Relaxed structures: Lu2ZnSi2

In Lu2ZnSi2, every Si atom was replaced by Ni or Ge. Each began in the structure of Lu2ZnSi2, and the atoms and the lattice relaxed within its symmetry.

Lu2ZnSi2 (Immm), relaxed in optPBE-vdW (VASP):
{"group": "Immm", "cell": {"a": 4.034, "b": 5.65, "c": 8.467}, "sites": [["Lu", "4i", 0, 0, 0.2901], ["Si", "4g", 0, 0.2894, 0], ["Zn", "2b", 0, 0.5, 0.5]]}

Lu2ZnSi2 (Immm), relaxed in r2SCAN+SOC (our DFT code):
{"group": "Immm", "cell": {"a": 3.984, "b": 5.56, "c": 8.444}, "sites": [["Lu", "4i", 0, 0, 0.2912], ["Si", "4g", 0, 0.2871, 0], ["Zn", "2b", 0, 0.5, 0.5]]}

Lu2ZnSi2 (Immm), relaxed in HSE06 (our DFT code):
{"group": "Immm", "cell": {"a": 4.035, "b": 5.608, "c": 8.494}, "sites": [["Lu", "4i", 0, 0, 0.2913], ["Si", "4g", 0, 0.2889, 0], ["Zn", "2b", 0, 0.5, 0.5]]}

Lu2ZnSi2 (Immm), relaxed in HSE12s+SOC (our DFT code):
{"group": "Immm", "cell": {"a": 4.048, "b": 5.614, "c": 8.502}, "sites": [["Lu", "4i", 0, 0, 0.2915], ["Si", "4g", 0, 0.2892, 0], ["Zn", "2b", 0, 0.5, 0.5]]}

Lu2ZnNi2 (Immm), relaxed in r2SCAN (our DFT code):
{"group": "Immm", "cell": {"a": 4.129, "b": 5.264, "c": 7.875}, "sites": [["Lu", "4i", 0, 0, 0.2971], ["Ni", "4g", 0, 0.2711, 0], ["Zn", "2b", 0, 0.5, 0.5]]}

Lu2ZnNi2 (Immm), relaxed in PBEsol (our DFT code):
{"group": "Immm", "cell": {"a": 4.101, "b": 5.214, "c": 7.836}, "sites": [["Lu", "4i", 0, 0, 0.2977], ["Ni", "4g", 0, 0.27, 0], ["Zn", "2b", 0, 0.5, 0.5]]}

Lu2ZnNi2 (Immm), relaxed in optPBE-vdW (VASP):
{"group": "Immm", "cell": {"a": 4.164, "b": 5.359, "c": 7.942}, "sites": [["Lu", "4i", 0, 0, 0.2963], ["Ni", "4g", 0, 0.2739, 0], ["Zn", "2b", 0, 0.5, 0.5]]}

Lu2ZnNi2 (Immm), relaxed in HSE12s+SOC (our DFT code):
{"group": "Immm", "cell": {"a": 4.141, "b": 5.393, "c": 7.909}, "sites": [["Lu", "4i", 0, 0, 0.2954], ["Ni", "4g", 0, 0.2715, 0], ["Zn", "2b", 0, 0.5, 0.5]]}

Lu2ZnGe2 (Immm), relaxed in PBEsol (our DFT code):
{"group": "Immm", "cell": {"a": 3.997, "b": 5.766, "c": 8.392}, "sites": [["Ge", "4g", 0, 0.2809, 0], ["Lu", "4i", 0, 0, 0.2895], ["Zn", "2b", 0, 0.5, 0.5]]}

Lu2ZnGe2 (Immm), relaxed in optPBE-vdW (VASP):
{"group": "Immm", "cell": {"a": 4.073, "b": 5.955, "c": 8.443}, "sites": [["Ge", "4g", 0, 0.2833, 0], ["Lu", "4i", 0, 0, 0.2884], ["Zn", "2b", 0, 0.5, 0.5]]}

Lu2ZnGe2 (Immm), relaxed in r2SCAN+SOC (our DFT code):
{"group": "Immm", "cell": {"a": 4.032, "b": 5.813, "c": 8.432}, "sites": [["Ge", "4g", 0, 0.2823, 0], ["Lu", "4i", 0, 0, 0.2893], ["Zn", "2b", 0, 0.5, 0.5]]}

Lu2ZnGe2 (Immm), relaxed in HSE06 (our DFT code):
{"group": "Immm", "cell": {"a": 4.097, "b": 5.792, "c": 8.53}, "sites": [["Ge", "4g", 0, 0.2834, 0], ["Lu", "4i", 0, 0, 0.2903], ["Zn", "2b", 0, 0.5, 0.5]]}

Lu2ZnGe2 (Immm), relaxed in HSE12s+SOC (our DFT code):
{"group": "Immm", "cell": {"a": 4.106, "b": 5.796, "c": 8.543}, "sites": [["Ge", "4g", 0, 0.2834, 0], ["Lu", "4i", 0, 0, 0.2907], ["Zn", "2b", 0, 0.5, 0.5]]}

Lu2ZnGe2 (Immm), held on the lattice of Lu2ZnSi2, relaxed in r2SCAN (our DFT code):
{"group": "Immm", "cell": {"a": 3.988, "b": 5.565, "c": 8.456}, "sites": [["Ge", "4g", 0, 0.2798, 0], ["Lu", "4i", 0, 0, 0.2913], ["Zn", "2b", 0, 0.5, 0.5]]}

Lu2ZnGe2 (Immm), held on the lattice of Lu2ZnSi2, relaxed in PBEsol (our DFT code):
{"group": "Immm", "cell": {"a": 3.951, "b": 5.511, "c": 8.409}, "sites": [["Ge", "4g", 0, 0.278, 0], ["Lu", "4i", 0, 0, 0.2917], ["Zn", "2b", 0, 0.5, 0.5]]}

Lu2ZnGe2 (Immm), held on the lattice of Lu2ZnSi2, relaxed in optPBE-vdW (VASP):
{"group": "Immm", "cell": {"a": 4.035, "b": 5.65, "c": 8.467}, "sites": [["Ge", "4g", 0, 0.2805, 0], ["Lu", "4i", 0, 0, 0.2908], ["Zn", "2b", 0, 0.5, 0.5]]}

Lu2ZnGe2 (Immm), held on the lattice of Lu2ZnSi2, relaxed in HSE12s+SOC (our DFT code):
{"group": "Immm", "cell": {"a": 4.048, "b": 5.614, "c": 8.501}, "sites": [["Ge", "4g", 0, 0.2809, 0], ["Lu", "4i", 0, 0, 0.2918], ["Zn", "2b", 0, 0.5, 0.5]]}
